Crystal record: Sn3C2Ge (Pm)

Sn3C2Ge was derived from Si3C2Ge (Pm; itself made from SiC by substitution) by replacing Si by Sn.

Method
Structure relaxed by PBE in the program Quantum ESPRESSO. Relaxed separately: the machine-learned potential PET-OMat-S.

Computing times, on virtual CPUs of a shared server
Method | k-points | One run
PBE (Quantum ESPRESSO) | 5×9×4 | 4.1 min on 16 CPUs
r2SCAN+rVV10 (VASP) | 5×9×4 | not given
PET-OMat-S | n/a | under 1 s on 1 CPU
One run is the wall time to compute the 12-atom cell from scratch, at fixed geometry with those k-points, plus any analysis of its bands, orbitals and charges, which differs between methods.

The density of states is a broadened average over interpolated bands, and can be 20% or more from the value at the Fermi level itself. The formation energy's elemental references include diamond-cubic C.

Structure
The crystal is monoclinic (Pm). Its primitive cell in POSCAR format:
Sn3C2Ge
1.0
-6.802 0 -0.0129
0 3.8116 0
-0.0177 0 -9.4327
C Sn Ge
4 6 2
Direct
0.9847 0 0.9967
0.8483 0.5 0.3316
0.6819 0 0.6497
0.1532 0.5 0.6827
0.5419 0.5 0.2629
0.33 0 0.6237
0.127 0.5 0.9179
0.9733 0 0.2358
0.8432 0.5 0.5736
0.6995 0 0.8845
0.4948 0.5 0.9919
0.3223 0 0.3491

Properties
Property | Method and value
Formation energy (eV/atom) | PBE gives 0.717, PET-OMat-S gives 0.696
Volume per atom (Å³) | PBE gives 20.38, PET-OMat-S gives 20.32
Bulk modulus (GPa) | PET-OMat-S gives 77
Density of states within 0.4 eV of E_F (states/eV per atom) | PBE gives 0.10

It has no band gap in PBE.

Stability
At 0 K, PET-OMat-S finds no imaginary vibration in a supercell of 48 atoms. In PBE it is unstable against its elements.